WVSe4 (Cmm2)

This crystal was built from WMoSe4 (Cmm2) by replacing Mo by V.

Structure relaxed by r2SCAN+rVV10 in the program VASP. Also run on that structure: RPA@r2SCAN (VASP). Relaxed separately: rev-vdW-DF2 (VASP).

Computing times, on virtual CPUs of a shared AMD EPYC server
Method | k-points | One run
r2SCAN+rVV10 (VASP) | 11×7×11 | not given
rev-vdW-DF2 (VASP) | 11×7×11 | not given
rSCAN (VASP) | 11×7×11 | not given
RPA@r2SCAN (VASP) | n/a | not given
PBEsol+DMFT (w2dynamics) | 10×6×10 | 7.6 min on 8 CPUs
One run is the wall time to compute the 6-atom cell from scratch, at fixed geometry with those k-points, plus any analysis of its bands, orbitals and charges, which differs between methods. The RPA's time for a cell covers about twenty starts of its program, on the primitive cell and several k-meshes, which count as one run. DMFT's k-points and times are for primitive cells, which can have fewer atoms, and one run covers its bands and all the iterations of its loop.

The RPA's numerical error is about 5 meV per atom in a crystal with a clear gap and 15 in one without, or at times three times that, so it doesn't resolve smaller differences. The density of states is a broadened average over interpolated bands, and can be 20% or more from the value at the Fermi level itself.

The crystal is orthorhombic (Cmm2). Its primitive cell in POSCAR format:
WVSe4
1.0
3.3259 0 0
0 0 5.7441
1.6629 -6.4777 0
Se V W
4 1 1
Direct
0.1254 0.3391 0.7491
0.8746 0.3391 0.2509
0.3763 0.8262 0.2475
0.6237 0.8262 0.7525
0.5 0.4886 0
0 0.0076 0

Property | r2SCAN+rVV10 | rev-vdW-DF2 | RPA@r2SCAN
Formation energy (eV/atom) | −0.677 | −0.608 | −0.672
Volume per atom (Å³) | 20.62 | 20.36 | n/a
Density of states at E_F (states/eV per atom) | 0.48 | 0.60 | n/a

It has no band gap in r2SCAN+rVV10, and the states at the Fermi level are mainly V d and W d. MN12-L in the program VASP has no result, as it failed a test of convergence. The hybrid HSE06 in the program VASP has no result, as it failed a test of convergence. Dynamical mean-field theory (PBEsol+DMFT in w2dynamics; U = 4.9 eV and J = 0.64 eV on V d; a static U of 3 eV on Se p) describes the paramagnet at 600 K. Such results depend on U and J, and some true Mott insulators stay metals. The paramagnet is a Fermi liquid. It has a mass enhancement of 1.3 and no large unscreened d moment.